Crystal record: EuSnN2 (P3m1)

The starting structure is that of GaN (P6_3mc), with Ga replaced by equal parts of Eu and Sn in one ordered arrangement.

We optimised the atoms and lattice with plane-wave PBE in VASP, keeping the symmetry. We then ran LAK (VASP) on the result. For comparison we relaxed it with the machine-learned potential MACE-MPA-0.

Computing times, on virtual CPUs of a shared server
Method | k-points | One run
PBE (VASP) | 11×11×6 | 3.8 min on 2 CPUs
LAK (VASP) | 11×11×6 | 48 min on 2 CPUs
MACE-MPA-0 | n/a | under 1 s on 1 CPU
One run is the wall time to compute the 4-atom cell from scratch, at fixed geometry with those k-points, plus any analysis of its bands, orbitals and charges, which differs between methods.

The density of states is a broadened average over interpolated bands, and can be 20% or more from the value at the Fermi level itself. The orbitals' densities at the program's own Fermi level add up to more than the PBE density of states. Two such values in three are over 10% too low, and some by half. PBE: Without U the 4f levels lie too near the Fermi level. LAK: Without U the 4f levels lie too near the Fermi level. The Fermi velocity is from interpolated bands, which at times puts it 10 to 20% too low. The spins were started parallel, and another order may lie lower. A review of the runs doubts the density of states and mean Fermi velocity, as the average over energy may be centred away from the program's own Fermi level.

Property | PBE | MACE-MPA-0 | LAK
Formation energy (eV/atom) | −0.331 | −0.277 | n/a
Spin moment per atom (μB) | 1.66 | n/a | 1.67
Volume per atom (Å³) | 18.38 | 17.94 | n/a
Bulk modulus (GPa) | n/a | 67 | n/a
Density of states at E_F (states/eV per atom) | 1.10 | n/a | 0.60
Mean Fermi velocity (10⁵ m/s) | 0.9 | n/a | 1.5

It has no band gap in PBE, and the states at the Fermi level are mainly Eu f.

At 0 K, MACE-MPA-0 finds it unstable, with imaginary vibration in a supercell of 32 atoms (down to 59i cm⁻¹).

The crystal is trigonal (P3m1). Its primitive cell in fractional coordinates:
a, b, c = 3.752, 3.752, 6.03 Å; α, β, γ = 90°, 90°, 120°
N 0 0 0.848
N 0.6667 0.3333 0.4063
Sn 0 0 0.5073
Eu 0.6667 0.3333 0.9884